Relaxed structures: Mg4ZnSe5

Films of Mg4ZnSe5 with (100) faces were cut to different thicknesses. Each has the bulk's composition, and bare surfaces. Indices refer to the conventional cell of the ordered crystal (I-4m2). On the cubic axes of the simpler crystal in which Mg and Zn aren't told apart, (100) is of the type {110}. The in-plane lattice was held at the bulk's, and all atoms relaxed.

Mg4ZnSe5 (I-4m2), relaxed in HSE06 (VASP):
{"group": "I-4m2", "cell": {"a": 4.162, "c": 29.566}, "sites": [["Mg", "4e", 0, 0, 0.0973], ["Mg", "4e", 0, 0, 0.3009], ["Se", "2c", 0, 0.5, 0.25], ["Se", "4f", 0, 0.5, 0.0465], ["Se", "4f", 0, 0.5, 0.6482], ["Zn", "2b", 0, 0, 0.5]]}

The (100) surface of Mg4ZnSe5 (I-4m2), 4.1 Å film, relaxed in HSE06 (VASP):
20
Lattice="4.162 0 0 0 29.5663 0 0 0 15.0744" pbc="T T F"
Se 0 13.217 5.857
Se 0 0.769 6.435
Se 0 7.246 6.503
Se 0 18.78 6.528
Se 0 25.269 6.485
Mg 2.081 12.34 6.932
Mg 2.081 6.153 7.305
Mg 2.081 17.702 7.341
Mg 2.081 24.155 7.278
Zn 2.081 0.025 7.46
Zn 0 14.808 7.615
Mg 0 2.919 7.733
Mg 0 9.372 7.797
Mg 0 20.936 7.769
Mg 0 27.123 8.143
Se 2.081 3.996 8.546
Se 2.081 10.486 8.59
Se 2.081 15.552 8.639
Se 2.081 22.03 8.572
Se 2.081 28.001 9.218

The (100) surface of Mg4ZnSe5 (I-4m2), 4.1 Å film, relaxed in PBEsol (VASP):
20
Lattice="4.1452 0 0 0 29.5248 0 0 0 15.0744" pbc="T T F"
Se 0 13.267 5.822
Se 0 0.631 6.335
Se 0 25.33 6.446
Se 0 7.249 6.604
Se 0 18.632 6.589
Mg 2.073 12.47 7.011
Mg 2.073 24.204 7.266
Zn 2.073 0.008 7.447
Mg 2.073 6.121 7.391
Mg 2.073 17.569 7.452
Mg 0 2.806 7.622
Zn 0 14.77 7.628
Mg 0 20.883 7.684
Mg 0 9.442 7.809
Mg 0 27.233 8.063
Se 2.073 3.869 8.485
Se 2.073 22.012 8.47
Se 2.073 10.568 8.628
Se 2.073 15.393 8.739
Se 2.073 28.03 9.253

The (100) surface of Mg4ZnSe5 (I-4m2), 4.1 Å film, relaxed in r2SCAN (VASP):
20
Lattice="4.1543 0 0 0 29.5074 0 0 0 15.0744" pbc="T T F"
Se 0 13.29 5.788
Se 0 0.615 6.332
Se 0 25.354 6.502
Se 0 18.604 6.65
Se 0 7.253 6.665
Mg 2.077 12.452 6.911
Mg 2.077 24.202 7.236
Mg 2.077 6.113 7.385
Zn 2.077 29.489 7.426
Mg 2.077 17.541 7.471
Mg 0 2.787 7.604
Zn 0 14.736 7.648
Mg 0 20.867 7.689
Mg 0 9.449 7.838
Mg 0 27.205 8.163
Se 2.077 3.85 8.425
Se 2.077 22.007 8.409
Se 2.077 10.6 8.572
Se 2.077 15.369 8.743
Se 2.077 28.044 9.286

The (100) surface of Mg4ZnSe5 (I-4m2), 6.2 Å film, relaxed in HSE06 (VASP):
30
Lattice="4.162 0 0 0 29.5663 0 0 0 17.1487" pbc="T T F"
Se 0 1.359 6.382
Se 0 7.393 6.371
Se 0 13.401 6.387
Se 0 19.112 6.365
Se 0 25.118 6.38
Mg 2.081 6.116 6.822
Mg 2.081 12.126 6.836
Mg 2.081 17.832 6.81
Mg 2.081 23.835 6.829
Zn 2.081 0.248 6.935
Mg 0 2.725 8.574
Se 2.081 4.268 8.574
Mg 0 8.728 8.574
Se 2.081 10.272 8.574
Zn 0 14.574 8.574
Se 2.081 15.996 8.574
Mg 0 20.438 8.574
Se 2.081 21.984 8.574
Mg 0 26.454 8.574
Se 2.081 28.016 8.574
Zn 2.081 0.248 10.213
Mg 2.081 6.116 10.327
Mg 2.081 12.126 10.313
Mg 2.081 17.832 10.339
Mg 2.081 23.835 10.32
Se 0 1.359 10.767
Se 0 7.393 10.778
Se 0 13.401 10.761
Se 0 19.112 10.784
Se 0 25.118 10.769

The (100) surface of Mg4ZnSe5 (I-4m2), 6.2 Å film, relaxed in PBEsol (VASP):
30
Lattice="4.1452 0 0 0 29.5248 0 0 0 17.1487" pbc="T T F"
Se 0 1.344 6.376
Se 0 7.405 6.355
Se 0 13.426 6.376
Se 0 19.077 6.351
Se 0 25.101 6.364
Mg 2.073 6.114 6.839
Mg 2.073 17.782 6.826
Mg 2.073 23.803 6.846
Mg 2.073 12.134 6.852
Zn 2.073 0.267 6.984
Mg 0 2.695 8.574
Se 2.073 4.248 8.574
Mg 0 8.711 8.574
Se 2.073 10.265 8.574
Zn 0 14.52 8.574
Se 2.073 15.925 8.574
Mg 0 20.376 8.574
Se 2.073 21.933 8.574
Mg 0 26.407 8.574
Se 2.073 27.979 8.574
Zn 2.073 0.267 10.165
Mg 2.073 6.114 10.31
Mg 2.073 12.134 10.297
Mg 2.073 17.782 10.323
Mg 2.073 23.803 10.303
Se 0 1.344 10.773
Se 0 7.405 10.793
Se 0 13.426 10.772
Se 0 19.077 10.798
Se 0 25.101 10.785

The (100) surface of Mg4ZnSe5 (I-4m2), 6.2 Å film, relaxed in r2SCAN (VASP):
30
Lattice="4.1543 0 0 0 29.5074 0 0 0 17.1487" pbc="T T F"
Se 0 1.351 6.386
Se 0 7.385 6.373
Se 0 13.391 6.385
Se 0 19.061 6.366
Se 0 25.067 6.382
Mg 2.077 6.105 6.819
Mg 2.077 12.114 6.832
Mg 2.077 17.778 6.803
Mg 2.077 23.78 6.825
Zn 2.077 0.26 6.959
Mg 0 2.72 8.574
Se 2.077 4.261 8.574
Mg 0 8.722 8.574
Se 2.077 10.266 8.574
Zn 0 14.537 8.574
Se 2.077 15.949 8.574
Mg 0 20.387 8.574
Se 2.077 21.933 8.574
Mg 0 26.402 8.574
Se 2.077 27.964 8.574
Zn 2.077 0.26 10.19
Mg 2.077 6.105 10.33
Mg 2.077 12.114 10.317
Mg 2.077 17.778 10.345
Mg 2.077 23.78 10.323
Se 0 1.351 10.763
Se 0 7.385 10.775
Se 0 13.391 10.764
Se 0 19.061 10.783
Se 0 25.067 10.767

The (100) surface of Mg4ZnSe5 (I-4m2), 8.3 Å film, relaxed in HSE06 (VASP):
40
Lattice="4.162 0 0 0 29.5663 0 0 0 19.2231" pbc="T T F"
Se 0 1.302 6.307
Se 0 7.41 6.316
Se 0 19.128 6.346
Se 0 25.088 6.284
Se 0 13.435 6.415
Mg 2.081 6.191 6.923
Mg 2.081 17.902 6.937
Mg 2.081 23.884 6.923
Zn 2.081 0.261 6.983
Mg 2.081 12.231 7.062
Mg 0 2.772 8.393
Mg 0 8.792 8.44
Mg 0 26.54 8.354
Zn 0 14.683 8.503
Mg 0 20.527 8.458
Se 2.081 4.281 8.582
Se 2.081 28.044 8.619
Se 2.081 10.299 8.685
Se 2.081 16.071 8.684
Se 2.081 22.041 8.658
Se 0 1.287 10.539
Se 0 25.082 10.538
Se 0 7.258 10.565
Se 0 13.26 10.604
Se 0 19.064 10.641
Zn 2.081 29.467 10.72
Mg 2.081 5.744 10.765
Mg 2.081 17.555 10.83
Mg 2.081 23.575 10.783
Mg 2.081 11.757 10.87
Zn 0 15.044 12.24
Mg 0 27.014 12.161
Mg 0 3.118 12.286
Mg 0 9.101 12.3
Mg 0 20.975 12.3
Se 2.081 28.219 12.808
Se 2.081 4.344 12.878
Se 2.081 10.305 12.94
Se 2.081 16.085 12.917
Se 2.081 22.193 12.907

The (100) surface of Mg4ZnSe5 (I-4m2), 8.3 Å film, relaxed in PBEsol (VASP):
40
Lattice="4.1452 0 0 0 29.5248 0 0 0 19.2231" pbc="T T F"
Se 0 1.265 6.326
Se 0 7.393 6.307
Se 0 19.109 6.308
Se 0 25.076 6.268
Se 0 13.449 6.395
Mg 2.073 17.877 6.945
Mg 2.073 6.181 6.982
Mg 2.073 23.874 6.967
Zn 2.073 0.268 7.059
Mg 2.073 12.26 7.124
Mg 0 26.51 8.347
Mg 0 2.736 8.412
Mg 0 8.776 8.428
Mg 0 20.484 8.434
Zn 0 14.661 8.477
Se 2.073 4.248 8.62
Se 2.073 10.285 8.704
Se 2.073 16.02 8.67
Se 2.073 22.001 8.675
Se 2.073 28.014 8.671
Se 0 7.239 10.548
Se 0 25.047 10.52
Se 0 1.257 10.553
Se 0 13.252 10.552
Se 0 19.01 10.603
Zn 2.073 29.424 10.746
Mg 2.073 5.722 10.789
Mg 2.073 17.498 10.811
Mg 2.073 23.539 10.795
Mg 2.073 11.748 10.876
Mg 0 27.023 12.099
Zn 0 15.03 12.164
Mg 0 20.943 12.241
Mg 0 3.114 12.278
Mg 0 9.111 12.256
Se 2.073 28.211 12.828
Se 2.073 4.346 12.916
Se 2.073 16.027 12.897
Se 2.073 22.155 12.916
Se 2.073 10.314 12.955

The (100) surface of Mg4ZnSe5 (I-4m2), 8.3 Å film, relaxed in r2SCAN (VASP):
40
Lattice="4.1543 0 0 0 29.5074 0 0 0 19.2231" pbc="T T F"
Se 0 1.285 6.313
Se 0 7.395 6.321
Se 0 19.084 6.345
Se 0 25.045 6.286
Se 0 13.431 6.417
Mg 2.077 6.172 6.92
Mg 2.077 17.851 6.923
Mg 2.077 23.834 6.916
Zn 2.077 0.264 7.001
Mg 2.077 12.225 7.066
Mg 0 2.757 8.4
Mg 0 8.777 8.444
Mg 0 26.492 8.358
Zn 0 14.655 8.508
Mg 0 20.48 8.459
Se 2.077 4.266 8.581
Se 2.077 27.995 8.627
Se 2.077 10.285 8.681
Se 2.077 16.032 8.681
Se 2.077 21.996 8.655
Se 0 1.278 10.542
Se 0 25.039 10.542
Se 0 7.242 10.568
Se 0 13.241 10.596
Se 0 19.019 10.642
Zn 2.077 29.409 10.716
Mg 2.077 5.727 10.764
Mg 2.077 17.511 10.823
Mg 2.077 23.53 10.779
Mg 2.077 11.738 10.865
Zn 0 15.018 12.222
Mg 0 26.978 12.157
Mg 0 3.097 12.3
Mg 0 9.081 12.307
Mg 0 20.926 12.303
Se 2.077 28.185 12.806
Se 2.077 4.331 12.878
Se 2.077 10.291 12.937
Se 2.077 16.039 12.91
Se 2.077 22.149 12.902
